Crystal record: RhGa2Al6 (P-62m)

This crystal was built from CoGa2Al6 (P-62m) by replacing Co by Rh.

r2SCAN: meta-GGA DFT (our DFT code), gave the structure
HSE06: hybrid DFT (our DFT code), relaxed for itself
PBEsol: plane-wave DFT (our DFT code), relaxed for itself
MACE-MPA-0: machine-learned potential, relaxed for itself

Computing times, on virtual CPUs of a shared AMD EPYC server
Method | k-points | One run
r2SCAN (our DFT code) | 6×6×10 | 56 s on 1 CPU
r2SCAN (GPAW) | 6×6×10 | not given
PBEsol (our DFT code) | 6×6×10 | 25 s on 1 CPU
MGGAC (VASP) | 6×6×10 | not given
r2SCAN+rVV10 (our DFT code) | 6×6×10 | 29 s on 1 CPU
HSE03+SOC (our DFT code) | 6×6×10 | 3.2 min on 16 CPUs
HSE06 (our DFT code) | 6×6×10 | 54 s on 6 CPUs
MACE-MPA-0 | n/a | under 1 s on 1 CPU
PBEsol+DMFT (w2dynamics) | 12×6×6 | not given
One run is the wall time to compute the 9-atom cell from scratch, at fixed geometry with those k-points, plus any analysis of its bands, orbitals and charges, which differs between methods. DMFT's k-points and times are for primitive cells, which can have fewer atoms, and one run covers its bands and all the iterations of its loop.

HSE06 tends to make a metal's bands too wide and its moments too large, so a GGA is often nearer to measurement. The density of states is a broadened average over interpolated bands, and can be 20% or more from the value at the Fermi level itself.

{"space_group": "P-62m (No. 189)", "abc_angstrom": [6.91, 6.91, 3.531], "angles": [90, 90, 120], "sites": [["Al", "3f", 0, 0.6271, 0], ["Al", "3g", 0, 0.2605, 0.5], ["Rh", "1a", 0, 0, 0], ["Ga", "2d", 0.3333, 0.6667, 0.5]]}

Property | r2SCAN | HSE06 | PBEsol | MACE-MPA-0
Formation energy (eV/atom) | −0.266 | −0.339 | −0.284 | −0.258
Volume per atom (Å³) | 16.22 | 16.37 | 16.19 | 16.32
Bulk modulus (GPa) | n/a | n/a | 91 | 83
Density of states at E_F (states/eV per atom) | 0.25 | 0.21 | 0.27 | n/a
Shear modulus (GPa) | n/a | n/a | 43 | 19
Debye temperature from elasticity (K) | n/a | n/a | 402 | 273
Highest phonon at Γ (cm⁻¹) | n/a | 313 | 309 | 282

It has no band gap in r2SCAN. It has none in HSE03+SOC or HSE06 either. Dynamical mean-field theory (PBEsol+DMFT in w2dynamics; U = 4.5 eV and J = 0.67 eV on Rh d) describes the paramagnet at 600 K. Such results depend on U and J. The paramagnet is a Fermi liquid. It has a mass enhancement of 1.0 and no large unscreened d moment.

At 0 K, PBEsol finds no imaginary vibration at the zone centre, though MACE-MPA-0 finds it unstable, with imaginary vibration in a supercell of 36 atoms (down to 62i cm⁻¹).